RuNi3Cu3Al (R3m)

This crystal was derived from IrNi3Cu3Al (R3m; itself made from Cu3Al by substitution) by replacing Ir by Ru.

How was it computed?
The geometry is from r2SCAN (VASP, 500 eV cutoff) under symmetry constraints. Single-point runs followed with SOGGA (VASP). Values from the machine-learned potential PET-OMat-S follow a separate relaxation.

Computing times, on virtual CPUs of a shared Intel Xeon server
Method | k-points | One run
r2SCAN (VASP) | 11×11×11 | not given
r2SCAN (GPAW) | 11×11×11 | 22 min on 8 CPUs
SOGGA (VASP) | 11×11×11 | not given
PET-OMat-S | n/a | under 1 s on 1 CPU
One run is the wall time to compute the 8-atom cell from scratch, at fixed geometry with those k-points, plus any analysis of its bands, orbitals and charges, which differs between methods.

A machine-learned potential finds that this structure, once disturbed, distorts and gains at least 43 meV per atom. The properties listed below are for a state with no moment on Ni. SOGGA is a GGA for solids, which keeps the gradient expansion to second order. The density of states is a broadened average over interpolated bands, and can be 20% or more from the value at the Fermi level itself.

Where are the atoms?
data_RuNi3Cu3Al
_symmetry_space_group_name_H-M 'R3m'
_symmetry_Int_Tables_number 160
_cell_length_a 4.042
_cell_length_b 4.042
_cell_length_c 19.704
_cell_angle_alpha 90
_cell_angle_beta 90
_cell_angle_gamma 120
loop_
_atom_site_label
_atom_site_fract_x
_atom_site_fract_y
_atom_site_fract_z
Al1 0 0 0.4987
Ni1 0 0 0.2537
Ni2 0 0 0.1262
Ni3 0 0 0.3771
Cu1 0 0 0.6213
Cu2 0 0 0.8733
Cu3 0 0 0.7476
Ru1 0 0 0.0022

What is known of its stability?
At 0 K, PET-OMat-S finds almost no stiffness against one strain.

What does the calculation predict?
Method | Formation energy (eV/atom) | Volume per atom (Å³) | Density of states at E_F (states/eV per atom)
r2SCAN | 0.000 | 11.61 | 0.87
PET-OMat-S | −0.008 | 11.94 | n/a
SOGGA | n/a | n/a | 0.96

It has no band gap in r2SCAN, and the states at the Fermi level are mainly Ni d and Ru d.